Relaxed structures from a DFT study of Nb on Si's site in Si (Fd-3m)

They can include metastable forms, forms that only their symmetry keeps from distorting, and reference structures, such as a clean host or a free molecule. Many lattices were held, and may come from another functional.

A supercell with the defect (1 Nb and 63 Si atoms, charge -1, net moment 2 μB), relaxed in r2SCAN:
64
Lattice="0 0 10.8796 0 -10.8796 0 10.8796 0 0" pbc="T T T"
Nb 0.68 -10.2 0.684
Si 6.12 -10.2 0.684
Si 3.421 -7.459 0.679
Si 8.818 -7.459 0.689
Si 0.68 -4.76 0.684
Si 6.12 -4.76 0.684
Si 3.421 -2.061 0.689
Si 8.818 -2.061 0.679
Si 4.757 -8.841 2.043
Si 2.038 -6.122 2.043
Si 7.466 -6.107 2.039
Si 4.773 -3.413 2.039
Si 10.201 -3.398 2.043
Si 7.482 -0.679 2.043
Si 10.12 -8.761 2.123
Si 2.119 -0.759 2.123
Si 3.421 -10.205 3.425
Si 8.818 -10.195 3.425
Si 0.674 -7.459 3.425
Si 6.12 -7.483 3.401
Si 3.397 -4.76 3.401
Si 8.842 -4.761 3.401
Si 0.685 -2.061 3.425
Si 6.119 -2.037 3.401
Si 2.038 -8.841 4.762
Si 7.466 -8.845 4.777
Si 4.758 -6.122 4.762
Si 10.204 -6.107 4.777
Si 2.035 -3.413 4.777
Si 7.481 -3.398 4.762
Si 4.773 -0.675 4.777
Si 10.201 -0.679 4.762
Si 0.68 -10.2 6.124
Si 6.119 -10.2 6.124
Si 3.397 -7.483 6.124
Si 8.842 -7.483 6.123
Si 0.68 -4.76 6.124
Si 6.12 -4.76 6.124
Si 3.397 -2.037 6.123
Si 8.842 -2.037 6.124
Si 4.773 -8.845 7.471
Si 10.201 -8.841 7.486
Si 2.035 -6.107 7.471
Si 7.481 -6.122 7.486
Si 4.758 -3.398 7.486
Si 10.204 -3.413 7.471
Si 2.039 -0.679 7.486
Si 7.466 -0.676 7.471
Si 3.421 -10.195 8.823
Si 8.818 -10.205 8.823
Si 0.685 -7.459 8.823
Si 6.119 -7.483 8.847
Si 3.397 -4.761 8.847
Si 8.842 -4.76 8.847
Si 0.674 -2.061 8.823
Si 6.12 -2.037 8.847
Si 2.119 -8.761 10.125
Si 10.12 -0.759 10.125
Si 7.482 -8.841 10.205
Si 4.773 -6.107 10.209
Si 10.201 -6.122 10.205
Si 2.039 -3.398 10.205
Si 7.466 -3.413 10.209
Si 4.757 -0.679 10.205

A supercell with the defect (1 Nb and 215 Si atoms, charge -1, net moment 2 μB), relaxed in r2SCAN:
216
Lattice="0 0 16.3194 0 -16.3194 0 16.3194 0 0" pbc="T T T"
Nb 0.682 -15.641 0.678
Si 6.118 -15.64 0.68
Si 11.563 -15.64 0.679
Si 3.425 -12.896 0.675
Si 8.84 -12.92 0.68
Si 14.254 -12.894 0.687
Si 0.68 -10.203 0.679
Si 6.135 -10.185 0.68
Si 11.545 -10.185 0.68
Si 3.4 -7.48 0.68
Si 8.84 -7.48 0.68
Si 14.28 -7.48 0.68
Si 0.68 -4.758 0.68
Si 6.136 -4.776 0.68
Si 11.545 -4.775 0.68
Si 3.427 -2.067 0.686
Si 14.256 -2.065 0.675
Si 8.84 -2.04 0.68
Si 4.757 -14.28 2.039
Si 10.201 -14.28 2.04
Si 2.038 -11.563 2.04
Si 7.48 -11.558 2.041
Si 12.898 -11.538 2.035
Si 4.761 -8.839 2.041
Si 10.192 -8.832 2.041
Si 15.64 -8.841 2.04
Si 2.04 -6.118 2.04
Si 7.487 -6.127 2.041
Si 12.918 -6.12 2.041
Si 4.781 -3.422 2.034
Si 10.199 -3.401 2.041
Si 15.64 -3.397 2.039
Si 7.478 -0.68 2.04
Si 12.923 -0.678 2.04
Si 15.556 -14.196 2.123
Si 2.123 -0.763 2.121
Si 3.425 -15.644 3.424
Si 8.84 -15.64 3.4
Si 14.254 -15.632 3.426
Si 0.673 -12.894 3.425
Si 6.118 -12.923 3.397
Si 11.56 -12.919 3.4
Si 3.397 -10.202 3.397
Si 8.84 -10.199 3.4
Si 14.279 -10.2 3.4
Si 0.68 -7.48 3.4
Si 6.12 -7.48 3.4
Si 11.559 -7.48 3.4
Si 3.401 -4.759 3.4
Si 8.84 -4.76 3.4
Si 14.283 -4.758 3.397
Si 0.685 -2.065 3.424
Si 6.119 -2.041 3.4
Si 11.562 -2.037 3.397
Si 2.038 -14.279 4.756
Si 7.48 -14.278 4.761
Si 12.898 -14.284 4.781
Si 4.757 -11.561 4.758
Si 10.2 -11.559 4.76
Si 15.645 -11.538 4.781
Si 2.04 -8.839 4.761
Si 7.479 -8.84 4.761
Si 12.919 -8.84 4.76
Si 4.759 -6.119 4.76
Si 10.2 -6.119 4.761
Si 15.638 -6.12 4.761
Si 2.034 -3.42 4.781
Si 7.479 -3.399 4.76
Si 12.921 -3.397 4.758
Si 4.78 -0.674 4.781
Si 10.199 -0.68 4.761
Si 15.639 -0.678 4.756
Si 0.68 -15.64 6.116
Si 6.135 -15.64 6.134
Si 11.545 -15.639 6.135
Si 3.397 -12.923 6.118
Si 8.84 -12.919 6.12
Si 14.279 -12.919 6.119
Si 0.68 -10.185 6.135
Si 6.118 -10.202 6.118
Si 11.56 -10.2 6.119
Si 3.401 -7.48 6.12
Si 8.84 -7.48 6.119
Si 14.279 -7.48 6.12
Si 0.68 -4.775 6.134
Si 6.119 -4.759 6.119
Si 11.562 -4.758 6.118
Si 3.401 -2.041 6.119
Si 8.84 -2.041 6.12
Si 14.283 -2.037 6.118
Si 4.761 -14.278 7.48
Si 10.192 -14.278 7.487
Si 15.64 -14.28 7.479
Si 2.04 -11.558 7.481
Si 7.479 -11.559 7.479
Si 12.919 -11.559 7.48
Si 4.76 -8.84 7.479
Si 10.2 -8.84 7.48
Si 15.638 -8.832 7.487
Si 2.041 -6.127 7.487
Si 7.479 -6.119 7.48
Si 12.919 -6.119 7.479
Si 4.759 -3.399 7.479
Si 10.2 -3.4 7.479
Si 15.638 -3.401 7.481
Si 2.039 -0.679 7.479
Si 7.486 -0.681 7.487
Si 12.918 -0.68 7.481
Si 3.4 -15.639 8.839
Si 8.84 -15.64 8.839
Si 14.28 -15.64 8.839
Si 0.68 -12.92 8.839
Si 6.12 -12.919 8.84
Si 11.559 -12.919 8.84
Si 3.401 -10.2 8.839
Si 8.84 -10.2 8.839
Si 14.279 -10.199 8.84
Si 0.68 -7.48 8.839
Si 6.12 -7.48 8.84
Si 11.56 -7.48 8.839
Si 3.401 -4.76 8.839
Si 8.84 -4.76 8.84
Si 14.279 -4.76 8.84
Si 0.68 -2.04 8.839
Si 6.12 -2.041 8.839
Si 11.56 -2.041 8.839
Si 2.04 -14.279 10.201
Si 7.487 -14.278 10.192
Si 12.918 -14.278 10.199
Si 4.759 -11.56 10.201
Si 10.2 -11.559 10.201
Si 15.638 -11.558 10.199
Si 2.041 -8.832 10.193
Si 7.479 -8.84 10.2
Si 12.919 -8.84 10.201
Si 4.76 -6.118 10.201
Si 10.2 -6.119 10.2
Si 15.638 -6.127 10.192
Si 2.04 -3.401 10.199
Si 7.478 -3.4 10.201
Si 12.92 -3.399 10.201
Si 4.761 -0.68 10.199
Si 10.192 -0.681 10.193
Si 15.639 -0.68 10.201
Si 6.136 -15.64 11.544
Si 11.545 -15.64 11.544
Si 0.68 -10.185 11.544
Si 0.68 -4.776 11.544
Si 0.68 -15.64 11.561
Si 3.401 -12.919 11.561
Si 8.84 -12.919 11.559
Si 14.283 -12.923 11.561
Si 6.119 -10.2 11.56
Si 11.562 -10.202 11.561
Si 3.401 -7.48 11.559
Si 8.84 -7.48 11.56
Si 14.279 -7.48 11.559
Si 6.118 -4.758 11.561
Si 11.56 -4.76 11.56
Si 3.397 -2.037 11.561
Si 8.84 -2.041 11.559
Si 14.279 -2.041 11.561
Si 4.781 -14.285 12.898
Si 10.199 -14.278 12.919
Si 15.64 -14.28 12.922
Si 7.479 -11.56 12.92
Si 12.921 -11.561 12.922
Si 2.034 -11.538 12.899
Si 4.759 -8.84 12.92
Si 10.2 -8.84 12.919
Si 15.638 -8.839 12.919
Si 2.04 -6.12 12.919
Si 7.478 -6.118 12.919
Si 12.92 -6.119 12.92
Si 4.757 -3.397 12.922
Si 10.2 -3.399 12.92
Si 15.645 -3.422 12.898
Si 2.038 -0.678 12.923
Si 7.48 -0.68 12.919
Si 12.898 -0.674 12.899
Si 3.427 -15.634 14.252
Si 8.84 -15.639 14.279
Si 14.256 -15.644 14.254
Si 0.685 -12.896 14.254
Si 6.119 -12.919 14.279
Si 11.562 -12.923 14.282
Si 3.401 -10.2 14.279
Si 8.84 -10.2 14.278
Si 14.283 -10.202 14.283
Si 0.68 -7.48 14.279
Si 6.12 -7.48 14.278
Si 11.56 -7.48 14.278
Si 3.397 -4.758 14.282
Si 8.84 -4.76 14.278
Si 14.279 -4.759 14.279
Si 0.674 -2.067 14.252
Si 6.118 -2.037 14.282
Si 11.56 -2.041 14.279
Si 7.478 -14.279 15.64
Si 12.923 -14.279 15.641
Si 2.123 -14.198 15.556
Si 10.199 -11.558 15.639
Si 15.639 -11.563 15.642
Si 4.78 -11.538 15.646
Si 2.039 -8.841 15.64
Si 7.486 -8.832 15.638
Si 12.918 -8.839 15.639
Si 4.761 -6.12 15.639
Si 10.192 -6.127 15.638
Si 15.639 -6.118 15.64
Si 2.038 -3.397 15.641
Si 7.48 -3.401 15.639
Si 12.898 -3.42 15.646
Si 15.558 -0.763 15.556
Si 4.757 -0.678 15.641
Si 10.201 -0.679 15.64

A supercell with the defect (1 Nb and 63 Si atoms, charge -1, net moment 2 μB), relaxed in HSE06 with r2SCAN's correction to the forces for the k-mesh:
64
Lattice="0 0 10.8634 0 -10.8634 0 10.8634 0 0" pbc="T T T"
Nb 0.68 -10.186 0.678
Si 6.111 -10.185 0.678
Si 3.417 -7.447 0.672
Si 8.806 -7.448 0.684
Si 0.68 -4.753 0.678
Si 6.112 -4.754 0.678
Si 3.418 -2.06 0.684
Si 8.805 -2.059 0.672
Si 4.749 -8.827 2.037
Si 2.034 -6.112 2.037
Si 7.454 -6.096 2.033
Si 4.765 -3.407 2.033
Si 10.184 -3.391 2.037
Si 7.47 -0.676 2.037
Si 10.104 -8.746 2.117
Si 2.116 -0.758 2.117
Si 3.417 -10.191 3.416
Si 8.806 -10.179 3.416
Si 6.112 -7.472 3.391
Si 0.674 -7.448 3.416
Si 3.393 -4.753 3.391
Si 8.83 -4.755 3.391
Si 0.686 -2.059 3.416
Si 6.111 -2.035 3.391
Si 2.034 -8.827 4.751
Si 7.454 -8.83 4.767
Si 4.75 -6.112 4.752
Si 10.188 -6.096 4.767
Si 2.032 -3.407 4.767
Si 7.47 -3.392 4.752
Si 4.765 -0.674 4.767
Si 10.185 -0.676 4.751
Si 0.68 -10.185 6.11
Si 6.112 -10.185 6.11
Si 3.393 -7.473 6.11
Si 8.83 -7.472 6.109
Si 0.68 -4.754 6.11
Si 6.112 -4.754 6.11
Si 3.393 -2.035 6.109
Si 8.831 -2.035 6.11
Si 4.765 -8.83 7.456
Si 10.184 -8.827 7.473
Si 2.032 -6.097 7.456
Si 7.47 -6.112 7.471
Si 4.75 -3.392 7.472
Si 10.188 -3.407 7.456
Si 2.035 -0.677 7.473
Si 7.454 -0.674 7.456
Si 3.418 -10.18 8.804
Si 8.805 -10.191 8.804
Si 6.111 -7.473 8.828
Si 0.686 -7.447 8.804
Si 3.393 -4.754 8.829
Si 8.83 -4.753 8.828
Si 0.674 -2.06 8.804
Si 6.112 -2.035 8.829
Si 2.116 -8.747 10.106
Si 10.105 -0.758 10.106
Si 7.47 -8.827 10.187
Si 4.765 -6.096 10.189
Si 10.185 -6.112 10.187
Si 2.035 -3.391 10.187
Si 7.454 -3.407 10.189
Si 4.749 -0.677 10.187

A supercell with the defect (1 Nb and 63 Si atoms, charge -1, net moment 2 μB), relaxed in PBEsol with r2SCAN's correction to the forces for the k-mesh:
64
Lattice="0 0 10.8716 0 -10.8716 0 10.8716 0 0" pbc="T T T"
Nb 0.682 -10.196 0.677
Si 6.117 -10.193 0.678
Si 3.419 -7.456 0.679
Si 8.815 -7.456 0.679
Si 0.681 -4.758 0.678
Si 6.116 -4.758 0.68
Si 3.419 -2.06 0.681
Si 8.815 -2.06 0.679
Si 4.755 -8.834 2.037
Si 2.036 -6.115 2.038
Si 7.462 -6.104 2.036
Si 4.768 -3.409 2.037
Si 10.193 -3.396 2.038
Si 7.474 -0.677 2.038
Si 10.122 -8.763 2.108
Si 2.11 -0.751 2.114
Si 3.419 -10.193 3.415
Si 8.815 -10.193 3.415
Si 0.68 -7.456 3.415
Si 6.117 -7.478 3.393
Si 3.395 -4.756 3.394
Si 8.837 -4.758 3.393
Si 0.68 -2.06 3.416
Si 6.115 -2.036 3.394
Si 2.036 -8.833 4.756
Si 7.462 -8.836 4.768
Si 4.753 -6.116 4.756
Si 10.195 -6.103 4.768
Si 2.033 -3.408 4.77
Si 7.475 -3.394 4.756
Si 4.767 -0.674 4.77
Si 10.192 -0.677 4.756
Si 0.681 -10.193 6.114
Si 6.116 -10.192 6.114
Si 3.395 -7.477 6.116
Si 8.837 -7.478 6.114
Si 0.679 -4.758 6.114
Si 6.116 -4.757 6.114
Si 3.396 -2.037 6.114
Si 8.836 -2.036 6.116
Si 4.768 -8.834 7.463
Si 10.193 -8.834 7.475
Si 2.033 -6.101 7.463
Si 7.475 -6.116 7.477
Si 4.754 -3.395 7.477
Si 10.193 -3.409 7.463
Si 2.036 -0.677 7.477
Si 7.46 -0.674 7.463
Si 3.418 -10.19 8.812
Si 8.815 -10.193 8.812
Si 0.68 -7.456 8.812
Si 6.115 -7.477 8.836
Si 3.396 -4.757 8.835
Si 8.836 -4.756 8.836
Si 0.678 -2.059 8.812
Si 6.116 -2.037 8.835
Si 2.11 -8.757 10.121
Si 10.116 -0.751 10.121
Si 7.474 -8.833 10.194
Si 4.767 -6.101 10.198
Si 10.192 -6.115 10.194
Si 2.036 -3.395 10.195
Si 7.46 -3.408 10.198
Si 4.754 -0.677 10.195
